Relaxed structures: Rb2AgFeF6

In Rb2AgFeF6, one Ag atom in 4 was replaced by Mg, Mn or Hg. All runs used one cell of 40 atoms, in which the atoms and the lattice relaxed.

Rb2AgFeF6 (Fm-3m), spin-polarized, not the ground state, relaxed in r2SCAN (VASP):
{"group": "Fm-3m", "cell": {"a": 8.646}, "sites": [["Ag", "4a", 0, 0, 0], ["F", "24e", 0, 0, 0.2756], ["Fe", "4b", 0, 0, 0.5], ["Rb", "8c", 0.25, 0.25, 0.25]]}

Rb2AgFeF6 (Fm-3m), spin-polarized, not the ground state, relaxed in PBEsol (GPAW):
{"group": "Fm-3m", "cell": {"a": 8.648}, "sites": [["Ag", "4a", 0, 0, 0], ["F", "24e", 0, 0, 0.2739], ["Fe", "4b", 0, 0, 0.5], ["Rb", "8c", 0.25, 0.25, 0.25]]}

Mg substituting for Ag in Rb2AgFeF6 (Fm-3m), 1 in 4, spin-polarized, not the ground state, relaxed in r2SCAN (VASP):
{"group": "Pm-3m", "cell": {"a": 8.541}, "sites": [["Ag", "3c", 0, 0.5, 0.5], ["F", "6e", 0, 0, 0.244], ["F", "6f", 0.2742, 0.5, 0.5], ["F", "12h", 0, 0.2247, 0.5], ["Fe", "1b", 0.5, 0.5, 0.5], ["Fe", "3d", 0, 0, 0.5], ["Mg", "1a", 0, 0, 0], ["Rb", "8g", 0.2506, 0.2506, 0.2506]]}

Mg substituting for Ag in Rb2AgFeF6 (Fm-3m), 1 in 4, spin-polarized, not the ground state, relaxed in PBEsol (GPAW):
{"group": "Pm-3m", "cell": {"a": 8.546}, "sites": [["Ag", "3c", 0, 0.5, 0.5], ["F", "6e", 0, 0, 0.2448], ["F", "6f", 0.2719, 0.5, 0.5], ["F", "12h", 0, 0.226, 0.5], ["Fe", "1b", 0.5, 0.5, 0.5], ["Fe", "3d", 0, 0, 0.5], ["Mg", "1a", 0, 0, 0], ["Rb", "8g", 0.2509, 0.2509, 0.2509]]}

Hg substituting for Ag in Rb2AgFeF6 (Fm-3m), 1 in 4, spin-polarized, not the ground state, relaxed in r2SCAN (VASP):
{"group": "Pm-3m", "cell": {"a": 8.705}, "sites": [["Ag", "3c", 0, 0.5, 0.5], ["F", "6e", 0, 0, 0.2798], ["F", "6f", 0.2767, 0.5, 0.5], ["F", "12h", 0, 0.2241, 0.5], ["Fe", "1b", 0.5, 0.5, 0.5], ["Fe", "3d", 0, 0, 0.5], ["Hg", "1a", 0, 0, 0], ["Rb", "8g", 0.2518, 0.2518, 0.2518]]}

Hg substituting for Ag in Rb2AgFeF6 (Fm-3m), 1 in 4, spin-polarized, not the ground state, relaxed in PBEsol (GPAW):
{"group": "Pm-3m", "cell": {"a": 8.685}, "sites": [["Ag", "3c", 0, 0.5, 0.5], ["F", "6e", 0, 0, 0.2735], ["F", "6f", 0.2737, 0.5, 0.5], ["F", "12h", 0, 0.2256, 0.5], ["Fe", "1b", 0.5, 0.5, 0.5], ["Fe", "3d", 0, 0, 0.5], ["Hg", "1a", 0, 0, 0], ["Rb", "8g", 0.2535, 0.2535, 0.2535]]}
